Relaxed structures: HgGa2Se4

A uniaxial stress strained HgGa2Se4 along [001]. Positive strain is tensile. The atoms and the rest of the lattice relaxed, so that the only stress is the imposed one.

HgGa2Se4 (I-4), -1.5% uniaxial strain along [001], relaxed in PBEsol (VASP):
{"group": "I-4", "cell": {"a": 5.763, "c": 10.65}, "sites": [["Ga", "2b", 0, 0, 0.5], ["Ga", "2d", 0, 0.5, 0.75], ["Hg", "2a", 0, 0, 0], ["Se", "8g", 0.2208, 0.2435, 0.3583]]}

HgGa2Se4 (I-4), -0.75% uniaxial strain along [001], relaxed in PBEsol (VASP):
{"group": "I-4", "cell": {"a": 5.745, "c": 10.732}, "sites": [["Ga", "2b", 0, 0, 0.5], ["Ga", "2d", 0, 0.5, 0.75], ["Hg", "2a", 0, 0, 0], ["Se", "8g", 0.2206, 0.2438, 0.3586]]}

HgGa2Se4 (I-4), +0.75% uniaxial strain along [001], relaxed in PBEsol (VASP):
{"group": "I-4", "cell": {"a": 5.711, "c": 10.894}, "sites": [["Ga", "2b", 0, 0, 0.5], ["Ga", "2d", 0, 0.5, 0.75], ["Hg", "2a", 0, 0, 0], ["Se", "8g", 0.2202, 0.2442, 0.3592]]}

HgGa2Se4 (I-4), +1.5% uniaxial strain along [001], relaxed in PBEsol (VASP):
{"group": "I-4", "cell": {"a": 5.694, "c": 10.975}, "sites": [["Ga", "2b", 0, 0, 0.5], ["Ga", "2d", 0, 0.5, 0.75], ["Hg", "2a", 0, 0, 0], ["Se", "8g", 0.22, 0.2444, 0.3595]]}

HgGa2Se4 (I-4), +1.5% uniaxial strain along [001], other dimensions held, relaxed in PBEsol (VASP):
{"group": "I-4", "cell": {"a": 5.728, "c": 10.975}, "sites": [["Ga", "2b", 0, 0, 0.5], ["Ga", "2d", 0, 0.5, 0.75], ["Hg", "2a", 0, 0, 0], ["Se", "8g", 0.2216, 0.2428, 0.36]]}
